Relaxed structures: Ca2Pd3AuAl4

In Ca2Pd3AuAl4, one Ca atom in 8 was replaced by Na or Zr. All runs used one cell of 40 atoms, in which the atoms and the lattice relaxed.

Ca2Pd3AuAl4 (P-4m2), relaxed in r2SCAN:
{"group": "P-4m2", "cell": {"a": 4.387, "c": 10.01}, "sites": [["Al", "1c", 0.5, 0.5, 0.5], ["Al", "1d", 0, 0, 0.5], ["Al", "2g", 0, 0.5, 0.8731], ["Au", "1b", 0.5, 0.5, 0], ["Ca", "2g", 0, 0.5, 0.2461], ["Pd", "1a", 0, 0, 0], ["Pd", "2g", 0, 0.5, 0.6271]]}

Ca2Pd3AuAl4 (P-4m2), relaxed in PBEsol:
{"group": "P-4m2", "cell": {"a": 4.345, "c": 10.036}, "sites": [["Al", "1c", 0.5, 0.5, 0.5], ["Al", "1d", 0, 0, 0.5], ["Al", "2g", 0, 0.5, 0.8718], ["Au", "1b", 0.5, 0.5, 0], ["Ca", "2g", 0, 0.5, 0.2463], ["Pd", "1a", 0, 0, 0], ["Pd", "2g", 0, 0.5, 0.6277]]}

Na substituting for Ca in Ca2Pd3AuAl4 (P-4m2), 1 in 8, relaxed in r2SCAN:
40
Lattice="0 8.7683 0 -8.7604 0 0 4.3802 4.3842 10.0041" pbc="T T T"
Au -6.577 2.192 0.006
Au -2.183 2.192 0.006
Pd -4.38 4.387 0.008
Au -6.567 6.576 0.005
Au -2.193 6.576 0.005
Pd -4.38 8.765 0.008
Al -6.581 4.379 1.275
Al -2.179 4.379 1.275
Al -6.581 8.774 1.275
Al -2.179 8.774 1.275
Ca -4.38 2.192 2.46
Na 0 2.192 2.453
Ca -4.38 6.576 2.463
Ca 0 6.576 2.461
Pd -6.564 4.39 3.731
Pd -2.196 4.39 3.731
Pd -6.564 8.762 3.731
Pd -2.196 8.762 3.731
Al -2.178 2.192 4.984
Al 2.178 2.192 4.984
Al -4.38 4.386 5.003
Al 0 4.376 4.99
Al -2.188 6.576 5.006
Al 2.188 6.576 5.006
Al -4.38 8.766 5.003
Al 0 8.777 4.99
Pd -4.38 6.576 6.269
Pd 0 6.576 6.282
Pd -4.38 10.96 6.264
Pd 0 10.96 6.269
Ca -2.191 4.382 7.542
Ca 2.191 4.382 7.542
Ca -2.191 8.771 7.542
Ca 2.191 8.771 7.542
Al -4.38 6.576 8.732
Al -4.38 10.96 8.737
Al 0 10.96 8.731
Al 0 6.576 8.753
Pd -4.38 4.385 10.002
Pd -4.38 8.767 10.002

Na substituting for Ca in Ca2Pd3AuAl4 (P-4m2), 1 in 8, relaxed in PBEsol:
40
Lattice="0 8.6834 0 -8.673 0 0 4.3365 4.3417 10.0435" pbc="T T T"
Au -6.513 2.171 0.001
Au -2.16 2.171 0.001
Pd -4.337 4.347 0.007
Au -6.5 6.513 0.007
Au -2.173 6.513 0.007
Pd -4.337 8.678 0.007
Al -6.515 4.335 1.294
Al -2.158 4.335 1.294
Al -6.515 8.69 1.294
Al -2.158 8.69 1.294
Ca -4.336 2.171 2.471
Na 0 2.171 2.47
Ca -4.336 6.513 2.48
Ca 0 6.513 2.473
Pd -6.5 4.347 3.739
Pd -2.173 4.347 3.739
Pd -6.5 8.678 3.739
Pd -2.173 8.678 3.739
Al -2.161 2.171 5.008
Al 2.161 2.171 5.008
Al -4.336 4.34 5.024
Al 0 4.337 5.013
Al -2.164 6.513 5.024
Al 2.164 6.513 5.024
Al -4.336 8.685 5.024
Al 0 8.688 5.013
Pd -4.336 6.513 6.296
Pd 0 6.513 6.316
Pd -4.336 10.854 6.304
Pd 0 10.854 6.3
Ca -2.168 4.339 7.567
Ca 2.168 4.339 7.567
Ca -2.168 8.686 7.567
Ca 2.168 8.686 7.567
Al -4.337 6.513 8.745
Al 0 10.854 8.749
Al 0 6.513 8.773
Al -4.337 10.854 8.762
Pd -4.337 4.344 10.037
Pd -4.337 8.681 10.037

Zr substituting for Ca in Ca2Pd3AuAl4 (P-4m2), 1 in 8, relaxed in r2SCAN:
40
Lattice="0 8.6318 0 -8.6145 0 0 4.3072 4.3159 10.1957" pbc="T T T"
Au -6.407 2.158 0.002
Au -2.208 2.158 0.002
Au -6.489 6.474 0.048
Au -2.126 6.474 0.048
Pd -4.307 4.309 0.06
Pd -4.307 8.638 0.06
Al -6.551 4.252 1.346
Al -2.063 4.252 1.346
Al -6.551 8.695 1.346
Al -2.063 8.695 1.346
Ca -4.307 6.474 2.475
Ca -4.307 2.158 2.565
Zr 0 2.158 2.601
Ca 0 6.474 2.58
Pd -6.47 4.305 3.771
Pd -2.144 4.305 3.771
Pd -6.47 8.642 3.771
Pd -2.144 8.642 3.771
Al -2.076 2.158 5.043
Al 2.076 2.158 5.043
Al 0 4.242 5.045
Al 0 8.706 5.045
Al -4.307 4.401 5.077
Al -6.379 6.474 5.083
Al -2.235 6.474 5.083
Al -4.307 8.547 5.077
Pd 0 6.474 6.289
Pd -4.307 10.79 6.279
Pd 0 10.79 6.485
Pd -4.307 6.474 6.556
Ca -2.149 4.324 7.656
Ca 2.149 4.324 7.656
Ca -2.149 8.623 7.656
Ca 2.149 8.623 7.656
Al 0 6.474 8.804
Al -4.307 10.79 8.78
Al -4.307 6.474 9.006
Al 0 10.79 8.954
Pd -4.307 8.685 10.172
Pd -4.307 12.894 10.172

Zr substituting for Ca in Ca2Pd3AuAl4 (P-4m2), 1 in 8, relaxed in PBEsol:
40
Lattice="0 8.474 0 -8.4801 0 0 4.24 4.237 10.3612" pbc="T T T"
Au -6.378 6.356 0.049
Au -2.102 6.356 0.049
Pd -4.24 4.229 0.066
Pd -4.24 8.482 0.066
Al -6.447 4.173 1.388
Al -2.033 4.173 1.388
Al -6.447 8.538 1.388
Al -2.033 8.538 1.388
Ca -4.24 6.356 2.54
Ca -4.24 2.119 2.604
Ca 0 6.356 2.622
Zr 0 2.119 2.667
Pd -6.373 4.221 3.811
Pd -2.107 4.221 3.811
Pd -6.373 8.49 3.811
Pd -2.107 8.49 3.811
Al -2.068 2.119 5.141
Al 2.068 2.119 5.141
Al 0 4.186 5.136
Al 0 8.525 5.136
Al -4.24 4.293 5.159
Al -6.306 6.356 5.166
Al -2.174 6.356 5.166
Al -4.24 8.418 5.159
Pd 0 6.356 6.448
Pd -4.24 10.593 6.445
Pd -4.24 6.356 6.627
Pd 0 10.593 6.585
Ca -2.117 4.244 7.767
Ca 2.117 4.244 7.767
Ca -2.117 8.467 7.767
Ca 2.117 8.467 7.767
Al 0 6.356 8.948
Al -4.24 10.593 8.937
Al -4.24 6.356 9.067
Al 0 10.593 9.057
Au -2.089 6.356 10.348
Au 2.089 6.356 10.348
Pd -4.24 8.503 10.343
Pd -4.24 12.682 10.343
